Relaxed structures: In4AsSb3

One point defect at a time was put into In4AsSb3: As vacancy; In vacancy; As-on-Sb antisite (site 1 of 2). The perfect cell has 32 atoms. Its lattice was held, and the atoms relaxed.

A neutral As vacancy in In4AsSb3 (I-42m), 32-atom cell, relaxed in r2SCAN:
{"group": "I-4m2", "cell": {"a": 9.116, "c": 25.767}, "sites": [["As", "2a", 0, 0, 0], ["As", "2c", 0, 0.5, 0.25], ["As", "2d", 0, 0.5, 0.75], ["In", "8i", 0, 0.2182, 0.4484], ["In", "8i", 0, 0.2399, 0.9393], ["In", "8i", 0, 0.2587, 0.6902], ["In", "8i", 0, 0.2679, 0.1864], ["Sb", "4e", 0, 0, 0.246], ["Sb", "4f", 0, 0.5, 0], ["Sb", "16j", 0.2435, 0.2455, 0.3776]]}

A neutral As vacancy in In4AsSb3 (I-42m), 32-atom cell, relaxed in PBEsol:
{"group": "I-4m2", "cell": {"a": 9.07, "c": 25.614}, "sites": [["As", "2a", 0, 0, 0], ["As", "2c", 0, 0.5, 0.25], ["As", "2d", 0, 0.5, 0.75], ["In", "8i", 0, 0.2069, 0.454], ["In", "8i", 0, 0.2415, 0.9389], ["In", "8i", 0, 0.2579, 0.6899], ["In", "8i", 0, 0.2687, 0.1853], ["Sb", "4e", 0, 0, 0.2452], ["Sb", "4f", 0, 0.5, 0.0012], ["Sb", "16j", 0.2386, 0.2447, 0.379]]}

A neutral In vacancy in In4AsSb3 (I-42m), 32-atom cell, relaxed in r2SCAN:
31
Lattice="6.4457 -6.4457 0 -6.4457 -6.4457 0 0 6.4457 -12.8836" pbc="T T T"
As 3.212 -3.212 -12.877
In -4.741 -1.704 -11.375
In -1.684 -4.762 -11.329
In 1.668 -1.668 -11.295
In -1.689 1.689 -11.321
Sb -3.244 0.001 -9.655
Sb -0.001 3.244 -9.655
Sb -0.04 -3.207 -9.621
Sb 3.207 0.04 -9.621
In 1.459 -4.956 -7.942
In -1.632 -1.565 -7.887
In 4.956 -1.459 -7.942
In 1.565 1.632 -7.887
Sb 3.233 -3.233 -6.468
As -0.011 0.011 -6.428
As 0.103 -6.548 -6.314
Sb -3.355 -3.09 -6.171
In -1.513 -4.932 -4.948
In 1.548 -1.548 -4.88
In 4.905 -4.905 -4.826
Sb 0.214 -9.512 -3.441
Sb 3.066 -6.66 -3.441
Sb -3.195 -6.447 -3.216
Sb 0.002 -3.251 -3.216
In -1.583 -8.192 -1.633
In 1.746 -4.863 -1.633
In -4.797 -4.706 -1.612
In -1.74 -1.649 -1.612
As 3.255 -3.255 -0.072
Sb -0.002 -6.444 -0.015
Sb -0.005 0.005 -0.037

A neutral In vacancy in In4AsSb3 (I-42m), 32-atom cell, relaxed in PBEsol:
31
Lattice="6.4135 -6.4135 0 -6.4135 -6.4135 0 0 6.4135 -12.8071" pbc="T T T"
As 3.193 -3.193 -12.801
In -1.674 -4.74 -11.264
In -4.723 -1.69 -11.328
In -1.681 1.681 -11.251
In 1.662 -1.662 -11.212
Sb -3.225 -0.01 -9.597
Sb 0.01 3.225 -9.597
Sb -0.041 -3.199 -9.543
Sb 3.199 0.041 -9.543
In 1.444 -4.956 -7.881
In 4.956 -1.444 -7.881
In -1.647 -1.59 -7.816
In 1.59 1.647 -7.816
Sb 3.222 -3.222 -6.429
As -0.019 0.019 -6.391
As 0.161 -6.575 -6.213
Sb -3.393 -3.02 -6.052
In -1.507 -4.907 -4.968
In 1.537 -1.537 -4.856
In 4.878 -4.878 -4.762
Sb 0.269 -9.387 -3.486
Sb 2.974 -6.682 -3.486
Sb -3.17 -6.405 -3.195
Sb -0.009 -3.244 -3.195
In -1.551 -8.169 -1.636
In 1.755 -4.862 -1.636
In -4.794 -4.65 -1.625
In -1.763 -1.62 -1.625
As 3.241 -3.241 -0.087
Sb -0.012 0.012 -0.067
Sb 0.001 -6.414 -0.01

A neutral As-on-Sb antisite (site 1 of 2) in In4AsSb3 (I-42m), 32-atom cell, relaxed in r2SCAN:
{"group": "I-4m2", "cell": {"a": 9.116, "c": 25.767}, "sites": [["As", "2a", 0, 0, 0], ["As", "4e", 0, 0, 0.2519], ["As", "4f", 0, 0.5, 0.5003], ["In", "8i", 0, 0.2372, 0.1902], ["In", "8i", 0, 0.2412, 0.688], ["In", "8i", 0, 0.2505, 0.9429], ["In", "8i", 0, 0.2626, 0.4395], ["Sb", "2b", 0, 0, 0.5], ["Sb", "2c", 0, 0.5, 0.25], ["Sb", "2d", 0, 0.5, 0.75], ["Sb", "16j", 0.2475, 0.2475, 0.876]]}

A neutral As-on-Sb antisite (site 1 of 2) in In4AsSb3 (I-42m), 32-atom cell, relaxed in PBEsol:
{"group": "I-4m2", "cell": {"a": 9.07, "c": 25.614}, "sites": [["As", "2a", 0, 0, 0], ["As", "4e", 0, 0, 0.252], ["As", "4f", 0, 0.5, 0.5003], ["In", "8i", 0, 0.2373, 0.1902], ["In", "8i", 0, 0.2412, 0.688], ["In", "8i", 0, 0.2504, 0.9429], ["In", "8i", 0, 0.2625, 0.4395], ["Sb", "2b", 0, 0, 0.5], ["Sb", "2c", 0, 0.5, 0.25], ["Sb", "2d", 0, 0.5, 0.75], ["Sb", "16j", 0.2475, 0.2475, 0.876]]}
